Crystal record: Lu3SeP2 (Immm)

Lu3SeP2 was modelled from Sc3SeS2 (Immm) by replacing S by P, then replacing Sc by Lu.

Method
Structure relaxed by PBEsol in our DFT code. Relaxed separately: the hybrid HSE06 (our DFT code), the machine-learned potential PET-OMat-S and r2SCAN (our DFT code).

Computing times, on virtual CPUs of a shared AMD EPYC server
Method | k-points | One run
PBEsol (our DFT code) | 9×9×9 | 52 s on 2 CPUs
r2SCAN (our DFT code) | 9×9×9 | 71 s on 1 CPU
mBEEF (VASP) | 9×9×9 | not given
HSE06 (our DFT code) | 7×7×7 | 2 min on 8 CPUs
PET-OMat-S | n/a | under 1 s on 1 CPU
One run is the wall time to compute the 6-atom cell from scratch, at fixed geometry with those k-points, plus any analysis of its bands, orbitals and charges, which differs between methods.

The formation energy's elemental references include orthorhombic P. HSE06 tends to make a metal's bands too wide and its moments too large, so a GGA is often nearer to measurement. The density of states is a broadened average over interpolated bands, and can be 20% or more from the value at the Fermi level itself.

Structure
The crystal is orthorhombic (Immm). Its primitive cell in fractional coordinates:
a, b, c = 3.869, 5.484, 6.731 Å; α, β, γ = 114.04°, 106.71°, 90°
P 0.3361 0.8361 0.6723
P 0.6639 0.1639 0.3277
Lu 0 0 0
Lu 0.6772 0.6772 0.3543
Lu 0.3228 0.3228 0.6457
Se 0 0.5 0

Properties
Property | PBEsol | HSE06 | PET-OMat-S | r2SCAN
Formation energy (eV/atom) | −1.707 | −1.864 | −1.687 | −1.901
Volume per atom (Å³) | 20.63 | 21.54 | 21.57 | 21.34
Bulk modulus (GPa) | 96 | n/a | 91 | 95
Density of states at E_F (states/eV per atom) | 0.23 | 0.20 | n/a | 0.23
Shear modulus (GPa) | 67 | n/a | 60 | 69
Debye temperature from elasticity (K) | 329 | n/a | 313 | 334
Highest phonon at Γ (cm⁻¹) | 319 | n/a | 310 | 322

It has no band gap in PBEsol, and the states at the Fermi level are mainly Lu d. It has none in HSE06 either.

Stability
At 0 K, PBEsol finds no imaginary vibration at the zone centre.